Relaxed structures: ZrO2

Biaxial strain was applied to ZrO2 in the (110) plane. Positive strain is tensile. The atoms and the rest of the lattice relaxed, so that the only stress is the imposed one.

ZrO2 (P42/nmc), -3% biaxial strain in the (110) plane, relaxed in PBE (VASP):
{"group": "Ccce", "origin": 2, "cell": {"a": 4.97, "b": 5.186, "c": 5.122}, "sites": [["O", "8h", 0.25, 0, 0.0451], ["Zr", "4b", 0, 0.25, 0.75]]}

ZrO2 (P42/nmc), -1.5% biaxial strain in the (110) plane, relaxed in PBE (VASP):
{"group": "Ccce", "origin": 2, "cell": {"a": 5.047, "b": 5.155, "c": 5.201}, "sites": [["O", "8h", 0.25, 0, 0.0507], ["Zr", "4b", 0, 0.25, 0.75]]}

ZrO2 (P42/nmc), +3% biaxial strain in the (110) plane, relaxed in PBE (VASP):
{"group": "Ccce", "origin": 2, "cell": {"a": 5.059, "b": 5.277, "c": 5.439}, "sites": [["O", "8h", 0.25, 0, 0.4316], ["Zr", "4b", 0, 0.25, 0.75]]}

ZrO2 (P42/nmc), +3% biaxial strain in the (110) plane, other dimensions held, relaxed in PBE (VASP):
{"group": "Ccce", "origin": 2, "cell": {"a": 5.123, "b": 5.277, "c": 5.439}, "sites": [["O", "8h", 0.25, 0, 0.43], ["Zr", "4b", 0, 0.25, 0.75]]}
